Orthorhombic Eu2RuRhGe2 from first principles

The starting structure is that of Ce2IrRhGe2 (Pmc21), with Ce replaced by Eu, and Ir replaced by Ru.

VASP relaxed the atoms and the lattice in PBE+U, with PBE PAW potentials (Ge_d, Ru_pv, Rh_pv, Eu), a 520 eV cutoff, Gaussian smearing of 0.1 eV, U = 6 eV on Eu f and 6×4×4 k-points along the computed cell's own vectors. The spins are collinear and spin–orbit coupling is left out, so no moment has an orbital part. An atom's moment is the part within a sphere round it, so the atoms' moments needn't add up to the cell's. In a test, a search of spin orders like the one below ended with antiparallel spins for three in four known antiferromagnets, and with parallel ones for seven in eight ferromagnets.

Computing times, on virtual CPUs of a shared Intel Xeon server
Method | k-points | Work | Runs | Total CPU time
PBE+U (VASP) | 6×4×4 | 1 cell of 12 atoms, relaxed | 10 | 71 h
A total includes any relaxation, mostly from another method's geometry, and further runs for band edges, spin states, other properties or references, whose cells and meshes can differ.

The PBE+U formation energy is against the pure elements, each relaxed by the same method, and has no fitted corrections. In a test on known compounds, such values lay typically 0.05 eV per atom from measured enthalpies, and over 0.18 in one case of ten. It doesn't show whether the crystal is stable against other compounds.

The crystal is orthorhombic (Pmc21). Its 12-atom cell in fractional coordinates:
a, b, c = 4.53, 7.159, 7.587 Å; α, β, γ = 90°, 90°, 90°
Ge 0.5 0.6352 0.1877
Ge 0.5 0.3648 0.6877
Ge 0 0.8502 0.8111
Ge 0 0.1498 0.3111
Ru 0.5 0.6792 0.86
Ru 0.5 0.3208 0.36
Rh 0 0.8215 0.1443
Rh 0 0.1785 0.6443
Eu 0.5 0.9271 0.5113
Eu 0.5 0.0729 0.0113
Eu 0 0.574 0.4857
Eu 0 0.426 0.9857

Spin moments in μB, in the same order of atoms:
PBE+U: 0.00 0.00 0.00 0.00 −0.02 −0.02 −0.01 −0.01 6.73 6.73 6.73 6.73

Net spin moment of the 12-atom cell: PBE+U gives 28.61 μB
Formation energy: PBE+U gives −0.500 eV/atom
Volume: PBE+U gives 20.50 Å³ per atom

In PBE+U the state given has parallel spins, and no gap or one of under 0.1 eV. Its spins started with sizes of 7 μB on Eu. The crystal was first relaxed from a start with parallel spins, and one other pattern of signs was then tried at that geometry. The first state is the one given. The other had antiparallel spins that cancel, and lay 11 meV per atom of Eu above it. An order that wasn't tried may lie lower. The relaxation kept the symmetry of the atoms and their starting spins. Any distortions of under 0.02 Å were then averaged out.